Orthorhombic TaNbN2 from first principles

This crystal was derived from NbN (P63/mmc) by making a 2 + 2 superlattice of Nb and Ta (11-20) planes.

Structure relaxed by r2SCAN in our DFT code. Also run on that structure: RPA@r2SCAN (VASP). Relaxed separately: PBEsol (our DFT code).

Computing times, on virtual CPUs of a shared AMD EPYC server
Method | k-points | One run
r2SCAN (our DFT code) | 6×6×6 | 93 s on 1 CPU
PBEsol (our DFT code) | 6×6×6 | 67 s on 1 CPU
r2SCAN-L (VASP) | 6×6×6 | not given
HISS (our DFT code) | 6×6×6 | 57 s on 8 CPUs
HSE06 (our DFT code) | 6×6×6 | 1.8 min on 8 CPUs
RPA@r2SCAN (VASP) | n/a | not given
PBEsol+DMFT (w2dynamics) | 8×6×6 | not given
One run is the wall time to compute the 16-atom cell from scratch, at fixed geometry with those k-points, plus any analysis of its bands, orbitals and charges, which differs between methods. The RPA's time for a cell covers about twenty starts of its program, on the primitive cell and several k-meshes, which count as one run. DMFT's k-points and times are for primitive cells, which can have fewer atoms, and one run covers its bands and all the iterations of its loop.

The RPA's numerical error is about 5 meV per atom in a crystal with a clear gap and 15 in one without, or at times three times that, so it doesn't resolve smaller differences. The density of states is a broadened average over interpolated bands, and can be 20% or more from the value at the Fermi level itself.

Property | r2SCAN | PBEsol | RPA@r2SCAN
Formation energy (eV/atom) | −1.283 | −1.289 | −1.197
Volume per atom (Å³) | 10.63 | 10.44 | n/a
Bulk modulus (GPa) | n/a | 352 | n/a
Density of states within 0.4 eV of E_F (states/eV per atom) | 0.18 | 0.20 | n/a
Shear modulus (GPa) | n/a | 220 | n/a

It has no band gap in r2SCAN, and the states at the Fermi level are mainly Nb d and Ta d. It has none in HISS or HSE06 either. Dynamical mean-field theory (PBEsol+DMFT in w2dynamics; U = 3.1 eV and J = 0.48 eV on Nb d; a static U of 6 eV on N p) describes the paramagnet at 600 K. Such results depend on U and J, and some true Mott insulators stay metals. The paramagnet is a Fermi liquid. It has a mass enhancement of 1.0 and no large unscreened d moment.

At 0 K, PBEsol finds no imaginary vibration at the zone centre.

The crystal is orthorhombic (Pbcm). Its primitive cell in POSCAR format:
TaNbN2
1.0
0 -5.1236 0
-5.6046 0 0
0 0 -5.9232
N Ta Nb
8 4 4
Direct
0 0 0.9954
0 0 0.5048
0.5 0 0.2452
0.5 0 0.7546
0 0.5 0.9954
0 0.5 0.5048
0.5 0.5 0.2452
0.5 0.5 0.7546
0.3334 0.25 0.0005
0.8334 0.25 0.7495
0.6666 0.75 0.0005
0.1666 0.75 0.7495
0.3339 0.25 0.4996
0.8339 0.25 0.2504
0.6661 0.75 0.4996
0.1661 0.75 0.2504